Computed properties of BaPbLu4O8 (Amm2)

BaPbLu4O8 was modelled from BaLu2O4 (Cmcm) by replacing 50% of the Ba by Pb in an ordered pattern.

Method
Structure relaxed by HSE06 in our DFT code. Relaxed separately: r2SCAN (our DFT code) and the machine-learned potential MACE-MPA-0.

Computing times, on virtual CPUs of a shared AMD EPYC server
Method | k-points | One run
HSE06 (our DFT code) | 5×5×2 | 1.7 min on 2 CPUs
r2SCAN (our DFT code) | 8×8×3 | 2.7 min on 1 CPU
TASK (VASP) | 8×8×3 | not given
r2SCAN+rVV10 (our DFT code) | 8×8×3 | 80 s on 4 CPUs
DD-PBE0 (our DFT code) | 5×5×2 | 1.8 min on 2 CPUs
MACE-MPA-0 | n/a | under 1 s on 1 CPU
One run is the wall time to compute the 14-atom cell from scratch, at fixed geometry with those k-points, plus any analysis of its bands, orbitals and charges, which differs between methods. One run of DD-PBE0 (our DFT code) leaves out the run for its permittivity. Semilocal runs correct the energies, forces and stresses of HSE06 (our DFT code) for a coarse k-mesh, and a single run's time leaves them out.

Spin-orbit coupling is left out of the properties listed below, though the crystal holds Pb. The HSE06 k-mesh is coarse, which can put its gap about 0.05 eV off.

Structure
The crystal is orthorhombic (Amm2). Its primitive cell in extended XYZ format, in Å:
14
Lattice="1.6771 -5.5179 0 1.6771 5.5179 0 0 0 11.2313" pbc="T T T"
O 1.677 5.508 0.004
O 1.677 5.508 5.612
O 1.677 -0.542 2.808
O 1.677 0.721 8.424
O 1.677 -2.641 6.735
O 1.677 2.659 4.459
O 1.677 2.659 1.157
O 1.677 -2.641 10.112
Pb 1.677 -4.374 2.808
Ba 1.677 4.269 8.424
Lu 1.677 -1.514 0.808
Lu 1.677 1.469 10.463
Lu 1.677 1.469 6.384
Lu 1.677 -1.514 4.807

Ba has 6 O at 2.59 to 2.76 Å; Lu has 6 O at 2.17 to 2.39 Å.

Properties
Band gap (eV): HSE06 gives 4.10, r2SCAN gives 3.15
Formation energy (eV/atom): HSE06 gives −3.075, r2SCAN gives −3.271, MACE-MPA-0 gives −3.236
Volume per atom (Å³): HSE06 gives 14.85, r2SCAN gives 14.74, MACE-MPA-0 gives 14.94
Bulk modulus (GPa): MACE-MPA-0 gives 113
Harmonic-mean electron mass (m_e): r2SCAN gives 0.711
Harmonic-mean hole mass (m_e): r2SCAN gives 2.10

In HSE06 the gap is indirect.

Stability
At 0 K, HSE06 finds no imaginary vibration at the zone centre, though PBEsol in our DFT code finds a vibration that is very soft or unstable.